Ag2CuSb (Pmn21)

Ag2CuSb was built from Ag2CuSn (Pmn21; itself made from Ag3Sn by substitution) by replacing Sn by Sb.

How was it computed?
The geometry is from r2SCAN (VASP, 500 eV cutoff) under symmetry constraints. Values from PBEsol (VASP) and the machine-learned potential PET-OMAD-S follow a separate relaxation.

Computing times, on virtual CPUs of a shared server
Method | k-points | One run
r2SCAN (VASP) | 9×8×7 | not given
r2SCAN (GPAW) | 9×8×7 | 7.8 min on 8 CPUs
PBEsol (VASP) | 9×8×7 | not given
PET-OMAD-S | n/a | under 1 s on 1 CPU
One run is the wall time to compute the 8-atom cell from scratch, at fixed geometry with those k-points, plus any analysis of its bands, orbitals and charges, which differs between methods.

The density of states is a broadened average over interpolated bands, and can be 20% or more from the value at the Fermi level itself.

Where are the atoms?
The crystal is orthorhombic (Pmn21). Its primitive cell in JSON:
{"lattice_angstrom": [[4.5797, 0.0, 0.0], [0.0, 5.2606, 0.0], [0.0, 0.0, 5.9765]], "species": ["Cu", "Cu", "Ag", "Ag", "Ag", "Ag", "Sb", "Sb"], "fractional": [[0.5, 0.8485, 0.7579], [0.0, 0.1515, 0.2579], [0.5, 0.3175, 0.0002], [0.0, 0.6825, 0.5002], [0.0, 0.1468, 0.7482], [0.5, 0.8532, 0.2482], [0.0, 0.6798, 0.9937], [0.5, 0.3202, 0.4937]]}

What does the calculation predict?
Method | Formation energy (eV/atom) | Volume per atom (Å³) | Density of states at E_F (states/eV per atom)
r2SCAN | 0.118 | 18.00 | 0.22
PBEsol | 0.082 | 17.28 | 0.24
PET-OMAD-S | 0.085 | 17.30 | n/a

It has no band gap in r2SCAN.

What is known of its stability?
At 0 K, PET-OMAD-S finds almost no stiffness against one strain. In r2SCAN it is unstable against its elements.